Relaxed structures: InGaSb2

A uniaxial stress strained InGaSb2 along [0001]. Positive strain is tensile. Indices refer to the conventional cell of the ordered crystal (R3m). On the cubic axes of the simpler crystal in which Ga and In aren't told apart, [0001] is of the type <111>. The atoms and the rest of the lattice relaxed, so that the only stress is the imposed one.

InGaSb2 (R3m), -2.4% uniaxial strain along [0001], relaxed in PBE (VASP):
{"group": "R3m", "cell": {"a": 4.572, "c": 21.771}, "sites": [["Ga", "3a", 0, 0, 0.501], ["In", "3a", 0, 0, 0.0002], ["Sb", "3a", 0, 0, 0.3787], ["Sb", "3a", 0, 0, 0.8701]]}

InGaSb2 (R3m), -1.2% uniaxial strain along [0001], relaxed in PBE (VASP):
{"group": "R3m", "cell": {"a": 4.559, "c": 22.038}, "sites": [["Ga", "3a", 0, 0, 0.4994], ["In", "3a", 0, 0, 0.0002], ["Sb", "3a", 0, 0, 0.1295], ["Sb", "3a", 0, 0, 0.6209]]}

InGaSb2 (R3m), +1.2% uniaxial strain along [0001], relaxed in PBE (VASP):
{"group": "R3m", "cell": {"a": 4.535, "c": 22.574}, "sites": [["Ga", "3a", 0, 0, 0.4998], ["In", "3a", 0, 0, 0.9991], ["Sb", "3a", 0, 0, 0.3798], ["Sb", "3a", 0, 0, 0.8713]]}

InGaSb2 (R3m), +2.4% uniaxial strain along [0001], relaxed in PBE (VASP):
{"group": "R3m", "cell": {"a": 4.525, "c": 22.841}, "sites": [["Ga", "3a", 0, 0, 0.5005], ["In", "3a", 0, 0, 0.0012], ["Sb", "3a", 0, 0, 0.1285], ["Sb", "3a", 0, 0, 0.6199]]}

InGaSb2 (R3m), +2.4% uniaxial strain along [0001], other dimensions held, relaxed in PBE (VASP):
{"group": "R3m", "cell": {"a": 4.546, "c": 22.841}, "sites": [["Ga", "3a", 0, 0, 0.4996], ["In", "3a", 0, 0, 0.999], ["Sb", "3a", 0, 0, 0.3799], ["Sb", "3a", 0, 0, 0.8715]]}
